SnSbSe (Pmn21)

This crystal was derived from PtSbSe (Pmn21) by replacing Pt by Sn.

We optimised the atoms and lattice with plane-wave r2SCAN in our DFT code, keeping the symmetry. For comparison we relaxed it with PBEsol (our DFT code).

Computing times, on virtual CPUs of a shared Intel Xeon server
Method | k-points | One run
r2SCAN (our DFT code) | 10×8×7 | 2.9 min on 2 CPUs
PBEsol (our DFT code) | 10×8×7 | 4.5 min on 1 CPU
LAK (VASP) | 10×8×7 | not given
HSE06 (VASP) | 6×4×4 | not given
One run is the wall time to compute the 6-atom cell from scratch, at fixed geometry with those k-points, plus any analysis of its bands, orbitals and charges, which differs between methods.

The plasma energy is the unscreened one, from the bands' slopes on the Fermi surface, which was sampled on a fine grid of its own, and not on the k-mesh. It is not the plasmon's energy, which is shifted by transitions between bands. Among metals that have been measured, Drude fits to optical data mostly come within 10% of such values for simple and noble metals. They are up to about 40% lower for transition metals and their compounds, and lower still for strongly correlated ones. The mean over directions is a root mean square. The product ρλ of resistivity and mean free path follows from the Fermi surface alone, which was sampled on a fine grid of its own, and not on the k-mesh. It assumes one mean free path λ for all electrons, and gives neither ρ nor λ by itself. The smaller it is, the less resistivity a thin film's or wire's surfaces add. As a guide to real films it is rough: among metals that have been measured, fits to resistivity against thickness match it for some, and are larger for most, at times tenfold. The mean over directions is a harmonic one.

Property | Method and value
Formation energy (eV/atom) | r2SCAN gives −0.082, PBEsol gives −0.073
Volume per atom (Å³) | r2SCAN gives 31.07, PBEsol gives 30.12
Drude plasma energy (mean over directions), in eV | r2SCAN gives 3.37, PBEsol gives 3.44
Resistivity times mean free path, ρλ (mean over directions), in 10⁻¹⁶ Ω m² | r2SCAN gives 26.5, PBEsol gives 24.5

It has no band gap in r2SCAN.

At 0 K, PBEsol finds an imaginary vibration in a supercell of 72 atoms, which may only come from too few k-points.

The crystal is orthorhombic (Pmn21). Its primitive cell in extended XYZ format, in Å:
6
Lattice="4.5493 0 0 0 5.7818 0 0 0 7.0881" pbc="T T T"
Se 0 2.479 4.299
Se 2.275 3.302 0.755
Sb 0 0.39 2.811
Sb 2.275 5.392 6.355
Sn 0 1.403 0.01
Sn 2.275 4.379 3.555